Relaxed structures: ScCu2GaO4

Biaxial strain was applied to ScCu2GaO4 in the (0001) plane. Positive strain is tensile. The atoms and the rest of the lattice relaxed, so that the only stress is the imposed one.

ScCu2GaO4 (P-3m1), relaxed in PBE (our DFT code):
{"group": "P-3m1", "cell": {"a": 3.134, "c": 11.496}, "sites": [["Cu", "2d", "1/3", "2/3", 0.2471], ["Ga", "1a", 0, 0, 0], ["O", "2d", "1/3", "2/3", 0.0851], ["O", "2d", "1/3", "2/3", 0.4074], ["Sc", "1b", 0, 0, 0.5]]}

ScCu2GaO4 (P-3m1), -3% biaxial strain in the (0001) plane, relaxed in PBE (our DFT code):
{"group": "P-3m1", "cell": {"a": 3.04, "c": 11.661}, "sites": [["Cu", "2d", "1/3", "2/3", 0.2468], ["Ga", "1a", 0, 0, 0], ["O", "2d", "1/3", "2/3", 0.0866], ["O", "2d", "1/3", "2/3", 0.4052], ["Sc", "1b", 0, 0, 0.5]]}

ScCu2GaO4 (P-3m1), -3% biaxial strain in the (0001) plane, relaxed in PBEsol (VASP):
{"group": "P-3m1", "cell": {"a": 3.0, "c": 11.56}, "sites": [["Cu", "2d", "1/3", "2/3", 0.2464], ["Ga", "1a", 0, 0, 0], ["O", "2d", "1/3", "2/3", 0.0868], ["O", "2d", "1/3", "2/3", 0.4042], ["Sc", "1b", 0, 0, 0.5]]}

ScCu2GaO4 (P-3m1), -3% biaxial strain in the (0001) plane, relaxed in r2SCAN (our DFT code):
{"group": "P-3m1", "cell": {"a": 2.999, "c": 11.574}, "sites": [["Cu", "2d", "1/3", "2/3", 0.2459], ["Ga", "1a", 0, 0, 0], ["O", "2d", "1/3", "2/3", 0.0861], ["O", "2d", "1/3", "2/3", 0.4041], ["Sc", "1b", 0, 0, 0.5]]}

ScCu2GaO4 (P-3m1), -1.5% biaxial strain in the (0001) plane, relaxed in PBE (our DFT code):
{"group": "P-3m1", "cell": {"a": 3.087, "c": 11.578}, "sites": [["Cu", "2d", "1/3", "2/3", 0.2469], ["Ga", "1a", 0, 0, 0], ["O", "2d", "1/3", "2/3", 0.0859], ["O", "2d", "1/3", "2/3", 0.4063], ["Sc", "1b", 0, 0, 0.5]]}

ScCu2GaO4 (P-3m1), -1.5% biaxial strain in the (0001) plane, relaxed in PBEsol (VASP):
{"group": "P-3m1", "cell": {"a": 3.046, "c": 11.475}, "sites": [["Cu", "2d", "1/3", "2/3", 0.2465], ["Ga", "1a", 0, 0, 0], ["O", "2d", "1/3", "2/3", 0.086], ["O", "2d", "1/3", "2/3", 0.4053], ["Sc", "1b", 0, 0, 0.5]]}

ScCu2GaO4 (P-3m1), -1.5% biaxial strain in the (0001) plane, relaxed in r2SCAN (our DFT code):
{"group": "P-3m1", "cell": {"a": 3.045, "c": 11.493}, "sites": [["Cu", "2d", "1/3", "2/3", 0.2461], ["Ga", "1a", 0, 0, 0], ["O", "2d", "1/3", "2/3", 0.0853], ["O", "2d", "1/3", "2/3", 0.4052], ["Sc", "1b", 0, 0, 0.5]]}

ScCu2GaO4 (P-3m1), +1.5% biaxial strain in the (0001) plane, relaxed in PBE (our DFT code):
{"group": "P-3m1", "cell": {"a": 3.181, "c": 11.414}, "sites": [["Cu", "2d", "1/3", "2/3", 0.2472], ["Ga", "1a", 0, 0, 0], ["O", "2d", "1/3", "2/3", 0.0844], ["O", "2d", "1/3", "2/3", 0.4085], ["Sc", "1b", 0, 0, 0.5]]}

ScCu2GaO4 (P-3m1), +1.5% biaxial strain in the (0001) plane, relaxed in r2SCAN (our DFT code):
{"group": "P-3m1", "cell": {"a": 3.138, "c": 11.329}, "sites": [["Cu", "2d", "1/3", "2/3", 0.2464], ["Ga", "1a", 0, 0, 0], ["O", "2d", "1/3", "2/3", 0.0838], ["O", "2d", "1/3", "2/3", 0.4073], ["Sc", "1b", 0, 0, 0.5]]}

ScCu2GaO4 (P-3m1), +3% biaxial strain in the (0001) plane, relaxed in PBE (our DFT code):
{"group": "P-3m1", "cell": {"a": 3.228, "c": 11.333}, "sites": [["Cu", "2d", "1/3", "2/3", 0.2474], ["Ga", "1a", 0, 0, 0], ["O", "2d", "1/3", "2/3", 0.0836], ["O", "2d", "1/3", "2/3", 0.4096], ["Sc", "1b", 0, 0, 0.5]]}

ScCu2GaO4 (P-3m1), +3% biaxial strain in the (0001) plane, relaxed in PBEsol (VASP):
{"group": "P-3m1", "cell": {"a": 3.185, "c": 11.222}, "sites": [["Cu", "2d", "1/3", "2/3", 0.247], ["Ga", "1a", 0, 0, 0], ["O", "2d", "1/3", "2/3", 0.0835], ["O", "2d", "1/3", "2/3", 0.4088], ["Sc", "1b", 0, 0, 0.5]]}

ScCu2GaO4 (P-3m1), +3% biaxial strain in the (0001) plane, relaxed in r2SCAN (our DFT code):
{"group": "P-3m1", "cell": {"a": 3.184, "c": 11.248}, "sites": [["Cu", "2d", "1/3", "2/3", 0.2465], ["Ga", "1a", 0, 0, 0], ["O", "2d", "1/3", "2/3", 0.083], ["O", "2d", "1/3", "2/3", 0.4084], ["Sc", "1b", 0, 0, 0.5]]}

ScCu2GaO4 (P-3m1), +3% biaxial strain in the (0001) plane, other dimensions held, relaxed in PBE (our DFT code):
{"group": "P-3m1", "cell": {"a": 3.228, "c": 11.496}, "sites": [["Cu", "2d", "1/3", "2/3", 0.2475], ["Ga", "1a", 0, 0, 0], ["O", "2d", "1/3", "2/3", 0.0843], ["O", "2d", "1/3", "2/3", 0.4091], ["Sc", "1b", 0, 0, 0.5]]}

ScCu2GaO4 (P-3m1), +3% biaxial strain in the (0001) plane, other dimensions held, relaxed in PBEsol (VASP):
{"group": "P-3m1", "cell": {"a": 3.185, "c": 11.391}, "sites": [["Cu", "2d", "1/3", "2/3", 0.2471], ["Ga", "1a", 0, 0, 0], ["O", "2d", "1/3", "2/3", 0.0843], ["O", "2d", "1/3", "2/3", 0.4083], ["Sc", "1b", 0, 0, 0.5]]}

ScCu2GaO4 (P-3m1), +3% biaxial strain in the (0001) plane, other dimensions held, relaxed in r2SCAN (our DFT code):
{"group": "P-3m1", "cell": {"a": 3.184, "c": 11.411}, "sites": [["Cu", "2d", "1/3", "2/3", 0.2466], ["Ga", "1a", 0, 0, 0], ["O", "2d", "1/3", "2/3", 0.0836], ["O", "2d", "1/3", "2/3", 0.408], ["Sc", "1b", 0, 0, 0.5]]}
